Relaxed structures: In6Te2Se3S

Sheets with different numbers of layers were taken from layered In6Te2Se3S, stacked as in the bulk. Each sheet stands free in vacuum, and its atoms and in-plane lattice relaxed.

In6Te2Se3S (Cm), relaxed in PBE+D3(BJ) (GPAW):
{"group": "Cm", "cell": {"a": 17.088, "b": 4.095, "c": 12.56, "beta": 123.31}, "sites": [["In", "2a", 0.0023, 0, 0.0089], ["In", "2a", 0.0199, 0.5, 0.3752], ["In", "2a", 0.164, 0.5, 0.3321], ["In", "2a", 0.1775, 0, 0.693], ["In", "2a", 0.3228, 0, 0.6534], ["In", "2a", 0.3598, 0.5, 0.0511], ["S", "2a", 0.0681, 0.5, 0.606], ["Se", "2a", 0.1789, 0, 0.2081], ["Se", "2a", 0.3397, 0.5, 0.5313], ["Se", "2a", 0.4002, 0.5, 0.2884], ["Te", "2a", 0.012, 0.5, 0.8624], ["Te", "2a", 0.2241, 0, 0.9477]]}

A sheet of In6Te2Se3S (Cm), 1 layer, relaxed in PBE+D3(BJ) (GPAW):
12
Lattice="10.7608 -0.0109 0 -0.7746 4.0197 0 0 0 18.6009" pbc="T T F"
Te 9.199 1.773 6.446
Se 2.319 0.447 6.629
Se 5.308 3.107 6.623
In 0.047 0.009 7.938
In 6.813 1.313 7.903
In 3.035 2.669 7.908
In 0.055 0.011 10.72
In 6.793 1.309 10.693
In 3.068 2.676 10.691
S 5.315 3.109 11.788
Se 2.362 0.455 11.989
Te 9.164 1.766 12.188

A sheet of In6Te2Se3S (Cm), 2 layers, relaxed in PBE+D3(BJ) (GPAW):
24
Lattice="10.7827 -0.0079 0 -0.775 4.0221 0 0 0 27.0811" pbc="T T F"
Te 9.193 1.771 6.434
Se 2.351 0.453 6.619
Se 5.312 3.109 6.636
In 0.061 0.012 7.884
In 6.813 1.313 7.914
In 3.04 2.672 7.928
In 0.081 0.016 10.655
In 6.784 1.307 10.706
In 3.07 2.677 10.719
S 5.317 3.11 11.82
Se 2.347 0.452 11.998
Te 9.207 1.774 12.101
Te 7.511 3.533 14.991
Se 4.418 0.851 15.086
Se 0.639 2.209 15.106
In 2.145 0.413 16.371
In 9.159 1.765 16.443
In 5.106 3.07 16.401
In 2.167 0.418 19.161
In 9.16 1.765 19.218
In 5.099 3.068 19.189
S 4.402 0.848 20.285
Se 0.692 2.219 20.466
Te 7.487 3.528 20.666
